Computed properties of CsKAgSbCl6 (P4/nmm)

This crystal was built from Cs2AgInCl6 (Fm-3m) by replacing 50% of the Cs by K in an ordered pattern, then rearranging the K and Cs atoms into a pattern of space group P4/nmm, then replacing In by Sb.

How was it computed?
PBEsol: plane-wave DFT (VASP), gave the structure
HSE06@PBE: hybrid DFT (GPAW), at the PBEsol geometry
PET-MAD-S 1.6: machine-learned potential, relaxed for itself

Computing times, on virtual CPUs of a shared server
Method | k-points | One run
PBEsol (VASP) | 3×3×2 | not given
HSE06@PBE (GPAW) | 2×2×1 | 2.4 min on 6 CPUs
PET-MAD-S 1.6 | n/a | under 1 s on 1 CPU
One run is the wall time to compute the 20-atom cell from scratch, at fixed geometry with those k-points, plus any analysis of its bands, orbitals and charges, which differs between methods.

A machine-learned potential finds that this structure, once disturbed, distorts and gains at least 8 meV per atom. The HSE06@PBE k-mesh misses a band edge, which was reached by a step of 0.69 eV along the PBEsol bands.

Where are the atoms?
Tetragonal, P4/nmm (No. 129, origin choice 1), with a = 7.436 Å, c = 10.504 Å
Cl 8j (0.250, 0.250, 0.2616), 2c (1/2, 0, 0.0004), 2c (1/2, 0, 0.4992)
Ag 2c (1/2, 0, 0.2474)
Sb 2c (0, 1/2, 0.2560)
K 2b (0, 0, 1/2)
Cs 2a (0, 0, 0)

What does the calculation predict?
Property | Method and value
Band gap (eV) | PBEsol gives 1.13, HSE06@PBE gives 2.13
Formation energy (eV/atom) | PBEsol gives −1.299, PET-MAD-S 1.6 gives −1.481
Volume per atom (Å³) | PBEsol gives 29.04, PET-MAD-S 1.6 gives 30.14
Harmonic-mean electron mass (m_e) | PBEsol gives 0.350

In PBEsol the gap is indirect; the valence edge is mainly Cl p and Ag d; the conduction edge is mainly Sb p and Ag s.

What is known of its stability?
At 0 K, PET-MAD-S 1.6 finds it unstable, with imaginary vibration at the zone centre (down to 41i cm⁻¹).